Relaxed structures: Nb3W2Mo4

In Nb3W2Mo4, every W atom was replaced by Al, Cr, Ru or Ta. Each began in the structure of Nb3W2Mo4, and the atoms and the lattice relaxed within its symmetry.

Nb3W2Mo4 (P-3m1), relaxed in PBEsol (our DFT code):
{"group": "P-3m1", "cell": {"a": 4.484, "c": 8.28}, "sites": [["Mo", "2c", 0, 0, 0.3334], ["Mo", "2d", "1/3", "2/3", 0.1106], ["Nb", "1a", 0, 0, 0], ["Nb", "2d", "1/3", "2/3", 0.4394], ["W", "2d", "1/3", "2/3", 0.7816]]}

Nb3W2Mo4 (P-3m1), relaxed in r2SCAN-L (VASP):
{"group": "P-3m1", "cell": {"a": 4.528, "c": 8.369}, "sites": [["Mo", "2c", 0, 0, 0.3335], ["Mo", "2d", "1/3", "2/3", 0.1105], ["Nb", "1a", 0, 0, 0], ["Nb", "2d", "1/3", "2/3", 0.4391], ["W", "2d", "1/3", "2/3", 0.7816]]}

Nb3W2Mo4 (P-3m1), relaxed in HSE06 (our DFT code):
{"group": "P-3m1", "cell": {"a": 4.49, "c": 8.326}, "sites": [["Mo", "2c", 0, 0, 0.334], ["Mo", "2d", "1/3", "2/3", 0.1104], ["Nb", "1a", 0, 0, 0], ["Nb", "2d", "1/3", "2/3", 0.4379], ["W", "2d", "1/3", "2/3", 0.7822]]}

Nb3Al2Mo4 (P-3m1), relaxed in PBEsol (our DFT code):
{"group": "P-3m1", "cell": {"a": 4.498, "c": 8.23}, "sites": [["Al", "2d", "1/3", "2/3", 0.7758], ["Mo", "2c", 0, 0, 0.3477], ["Mo", "2d", "1/3", "2/3", 0.1022], ["Nb", "1a", 0, 0, 0], ["Nb", "2d", "1/3", "2/3", 0.424]]}

Nb3Al2Mo4 (P-3m1), relaxed in r2SCAN-L (VASP):
{"group": "P-3m1", "cell": {"a": 4.542, "c": 8.282}, "sites": [["Al", "2d", "1/3", "2/3", 0.776], ["Mo", "2c", 0, 0, 0.347], ["Mo", "2d", "1/3", "2/3", 0.1024], ["Nb", "1a", 0, 0, 0], ["Nb", "2d", "1/3", "2/3", 0.4241]]}

Nb3Al2Mo4 (P-3m1), relaxed in HSE06 (our DFT code):
{"group": "P-3m1", "cell": {"a": 4.521, "c": 8.241}, "sites": [["Al", "2d", "1/3", "2/3", 0.7768], ["Mo", "2c", 0, 0, 0.3492], ["Mo", "2d", "1/3", "2/3", 0.1017], ["Nb", "1a", 0, 0, 0], ["Nb", "2d", "1/3", "2/3", 0.4223]]}

Nb3Cr2Mo4 (P-3m1), relaxed in PBEsol (our DFT code):
{"group": "P-3m1", "cell": {"a": 4.405, "c": 8.075}, "sites": [["Cr", "2d", "1/3", "2/3", 0.7833], ["Mo", "2c", 0, 0, 0.3289], ["Mo", "2d", "1/3", "2/3", 0.1093], ["Nb", "1a", 0, 0, 0], ["Nb", "2d", "1/3", "2/3", 0.4412]]}

Nb3Cr2Mo4 (P-3m1), relaxed in r2SCAN-L (VASP):
{"group": "P-3m1", "cell": {"a": 4.448, "c": 8.155}, "sites": [["Cr", "2d", "1/3", "2/3", 0.7833], ["Mo", "2c", 0, 0, 0.3288], ["Mo", "2d", "1/3", "2/3", 0.1092], ["Nb", "1a", 0, 0, 0], ["Nb", "2d", "1/3", "2/3", 0.4415]]}

Nb3Cr2Mo4 (P-3m1), relaxed in HSE06 (our DFT code):
{"group": "P-3m1", "cell": {"a": 4.415, "c": 8.091}, "sites": [["Cr", "2d", "1/3", "2/3", 0.7841], ["Mo", "2c", 0, 0, 0.328], ["Mo", "2d", "1/3", "2/3", 0.1087], ["Nb", "1a", 0, 0, 0], ["Nb", "2d", "1/3", "2/3", 0.4427]]}

Nb3Ru2Mo4 (P-3m1), relaxed in PBEsol (our DFT code):
{"group": "P-3m1", "cell": {"a": 4.454, "c": 8.138}, "sites": [["Mo", "2c", 0, 0, 0.3328], ["Mo", "2d", "1/3", "2/3", 0.1065], ["Nb", "1a", 0, 0, 0], ["Nb", "2d", "1/3", "2/3", 0.4419], ["Ru", "2d", "1/3", "2/3", 0.7768]]}

Nb3Ru2Mo4 (P-3m1), relaxed in r2SCAN-L (VASP):
{"group": "P-3m1", "cell": {"a": 4.504, "c": 8.218}, "sites": [["Mo", "2c", 0, 0, 0.3336], ["Mo", "2d", "1/3", "2/3", 0.1077], ["Nb", "1a", 0, 0, 0], ["Nb", "2d", "1/3", "2/3", 0.4419], ["Ru", "2d", "1/3", "2/3", 0.7777]]}

Nb3Ru2Mo4 (P-3m1), relaxed in HSE06 (our DFT code):
{"group": "P-3m1", "cell": {"a": 4.468, "c": 8.126}, "sites": [["Mo", "2c", 0, 0, 0.3347], ["Mo", "2d", "1/3", "2/3", 0.1093], ["Nb", "1a", 0, 0, 0], ["Nb", "2d", "1/3", "2/3", 0.4421], ["Ru", "2d", "1/3", "2/3", 0.7805]]}

Nb3Ta2Mo4 (P-3m1), relaxed in PBEsol (our DFT code):
{"group": "P-3m1", "cell": {"a": 4.522, "c": 8.345}, "sites": [["Mo", "2c", 0, 0, 0.3369], ["Mo", "2d", "1/3", "2/3", 0.1111], ["Nb", "1a", 0, 0, 0], ["Nb", "2d", "1/3", "2/3", 0.436], ["Ta", "2d", "1/3", "2/3", 0.7819]]}

Nb3Ta2Mo4 (P-3m1), relaxed in r2SCAN-L (VASP):
{"group": "P-3m1", "cell": {"a": 4.571, "c": 8.433}, "sites": [["Mo", "2c", 0, 0, 0.337], ["Mo", "2d", "1/3", "2/3", 0.1109], ["Nb", "1a", 0, 0, 0], ["Nb", "2d", "1/3", "2/3", 0.435], ["Ta", "2d", "1/3", "2/3", 0.7817]]}

Nb3Ta2Mo4 (P-3m1), relaxed in HSE06 (our DFT code):
{"group": "P-3m1", "cell": {"a": 4.538, "c": 8.387}, "sites": [["Mo", "2c", 0, 0, 0.3381], ["Mo", "2d", "1/3", "2/3", 0.1111], ["Nb", "1a", 0, 0, 0], ["Nb", "2d", "1/3", "2/3", 0.4329], ["Ta", "2d", "1/3", "2/3", 0.7825]]}

Nb3Cr2Mo4 (P-3m1), held on the lattice of Nb3W2Mo4, relaxed in r2SCAN (our DFT code):
{"group": "P-3m1", "cell": {"a": 4.512, "c": 8.346}, "sites": [["Cr", "2d", "1/3", "2/3", 0.7847], ["Mo", "2c", 0, 0, 0.3291], ["Mo", "2d", "1/3", "2/3", 0.109], ["Nb", "1a", 0, 0, 0], ["Nb", "2d", "1/3", "2/3", 0.4401]]}

Nb3Cr2Mo4 (P-3m1), held on the lattice of Nb3W2Mo4, relaxed in PBEsol (our DFT code):
{"group": "P-3m1", "cell": {"a": 4.484, "c": 8.28}, "sites": [["Cr", "2d", "1/3", "2/3", 0.7843], ["Mo", "2c", 0, 0, 0.3292], ["Mo", "2d", "1/3", "2/3", 0.1092], ["Nb", "1a", 0, 0, 0], ["Nb", "2d", "1/3", "2/3", 0.4401]]}

Nb3Cr2Mo4 (P-3m1), held on the lattice of Nb3W2Mo4, relaxed in r2SCAN-L (VASP):
{"group": "P-3m1", "cell": {"a": 4.528, "c": 8.369}, "sites": [["Cr", "2d", "1/3", "2/3", 0.7842], ["Mo", "2c", 0, 0, 0.3291], ["Mo", "2d", "1/3", "2/3", 0.1091], ["Nb", "1a", 0, 0, 0], ["Nb", "2d", "1/3", "2/3", 0.4405]]}

Nb3Cr2Mo4 (P-3m1), held on the lattice of Nb3W2Mo4, relaxed in HSE06 (our DFT code):
{"group": "P-3m1", "cell": {"a": 4.49, "c": 8.326}, "sites": [["Cr", "2d", "1/3", "2/3", 0.7849], ["Mo", "2c", 0, 0, 0.328], ["Mo", "2d", "1/3", "2/3", 0.1091], ["Nb", "1a", 0, 0, 0], ["Nb", "2d", "1/3", "2/3", 0.442]]}
